Relaxed structures: Li2PtC2

A uniaxial stress strained Li2PtC2 along [11-20]. Positive strain is tensile. Indices refer to the conventional cell of the ordered crystal (P-3m1). The atoms and the rest of the lattice relaxed, so that the only stress is the imposed one.

Li2PtC2 (P-3m1), relaxed in r2SCAN (VASP):
{"group": "P-3m1", "cell": {"a": 3.844, "c": 5.186}, "sites": [["C", "2c", 0, 0, 0.3784], ["Li", "2d", "1/3", "2/3", 0.7146], ["Pt", "1a", 0, 0, 0]]}

Li2PtC2 (P-3m1), relaxed in LAK (VASP):
{"group": "P-3m1", "cell": {"a": 3.934, "c": 5.212}, "sites": [["C", "2c", 0, 0, 0.3788], ["Li", "2d", "1/3", "2/3", 0.7222], ["Pt", "1a", 0, 0, 0]]}

Li2PtC2 (P-3m1), -0.5% uniaxial strain along [11-20], relaxed in r2SCAN (VASP):
{"group": "C2/m", "cell": {"a": 6.694, "b": 3.825, "c": 5.188, "beta": 90.44}, "sites": [["C", "4i", 0.0005, 0, 0.3785], ["Li", "4i", 0.1674, 0.5, 0.7172], ["Pt", "2a", 0, 0, 0]]}

Li2PtC2 (P-3m1), -0.5% uniaxial strain along [11-20], relaxed in PBE (VASP):
{"group": "C2/m", "cell": {"a": 6.753, "b": 3.867, "c": 5.208, "beta": 90.34}, "sites": [["C", "4i", 0.0004, 0, 0.3782], ["Li", "4i", 0.1671, 0.5, 0.7202], ["Pt", "2a", 0, 0, 0]]}

Li2PtC2 (P-3m1), -0.5% uniaxial strain along [11-20], relaxed in LAK (VASP):
{"group": "C2/m", "cell": {"a": 6.833, "b": 3.914, "c": 5.212, "beta": 90.35}, "sites": [["C", "4i", 0.0004, 0, 0.3788], ["Li", "4i", 0.167, 0.5, 0.722], ["Pt", "2a", 0, 0, 0]]}

Li2PtC2 (P-3m1), +0.5% uniaxial strain along [11-20], relaxed in r2SCAN (VASP) (doubtful):
{"group": "C2/m", "cell": {"a": 6.614, "b": 3.863, "c": 5.187, "beta": 90.55}, "sites": [["C", "4i", 0.0005, 0, 0.3784], ["Li", "4i", 0.1653, 0.5, 0.2849], ["Pt", "2a", 0, 0, 0]]}

Li2PtC2 (P-3m1), +0.5% uniaxial strain along [11-20], relaxed in PBE (VASP):
{"group": "C2/m", "cell": {"a": 6.711, "b": 3.906, "c": 5.208, "beta": 90.33}, "sites": [["C", "4i", 0.0004, 0, 0.3782], ["Li", "4i", 0.1663, 0.5, 0.2794], ["Pt", "2a", 0, 0, 0]]}

Li2PtC2 (P-3m1), +0.5% uniaxial strain along [11-20], relaxed in LAK (VASP):
{"group": "C2/m", "cell": {"a": 6.794, "b": 3.954, "c": 5.211, "beta": 90.42}, "sites": [["C", "4i", 0.0004, 0, 0.3788], ["Li", "4i", 0.1666, 0.5, 0.2776], ["Pt", "2a", 0, 0, 0]]}

Li2PtC2 (P-3m1), +1% uniaxial strain along [11-20], relaxed in r2SCAN (VASP) (doubtful):
{"group": "C2/m", "cell": {"a": 6.606, "b": 3.882, "c": 5.188, "beta": 90.7}, "sites": [["C", "4i", 0.0008, 0, 0.3784], ["Li", "4i", 0.1654, 0.5, 0.2828], ["Pt", "2a", 0, 0, 0]]}

Li2PtC2 (P-3m1), +1% uniaxial strain along [11-20], relaxed in PBE (VASP):
{"group": "C2/m", "cell": {"a": 6.689, "b": 3.925, "c": 5.207, "beta": 90.67}, "sites": [["C", "4i", 0.0008, 0, 0.3782], ["Li", "4i", 0.1659, 0.5, 0.2792], ["Pt", "2a", 0, 0, 0]]}

Li2PtC2 (P-3m1), +1% uniaxial strain along [11-20], relaxed in LAK (VASP):
{"group": "C2/m", "cell": {"a": 6.769, "b": 3.973, "c": 5.212, "beta": 90.65}, "sites": [["C", "4i", 0.0005, 0, 0.3788], ["Li", "4i", 0.1654, 0.5, 0.2774], ["Pt", "2a", 0, 0, 0]]}

Li2PtC2 (P-3m1), +1% uniaxial strain along [11-20], other dimensions held, relaxed in r2SCAN (VASP):
{"group": "C2/m", "cell": {"a": 6.658, "b": 3.882, "c": 5.187, "beta": 90.0}, "sites": [["C", "4i", 0.0003, 0, 0.3783], ["Li", "4i", 0.1662, 0.5, 0.2845], ["Pt", "2a", 0, 0, 0]]}

Li2PtC2 (P-3m1), +1% uniaxial strain along [11-20], other dimensions held, relaxed in PBE (VASP):
{"group": "C2/m", "cell": {"a": 6.732, "b": 3.925, "c": 5.208, "beta": 90.0}, "sites": [["C", "4i", 0.0002, 0, 0.3782], ["Li", "4i", 0.1657, 0.5, 0.2785], ["Pt", "2a", 0, 0, 0]]}

Li2PtC2 (P-3m1), +1% uniaxial strain along [11-20], other dimensions held, relaxed in LAK (VASP):
{"group": "C2/m", "cell": {"a": 6.814, "b": 3.973, "c": 5.212, "beta": 90.0}, "sites": [["C", "4i", 0.0002, 0, 0.3788], ["Li", "4i", 0.1658, 0.5, 0.2768], ["Pt", "2a", 0, 0, 0]]}
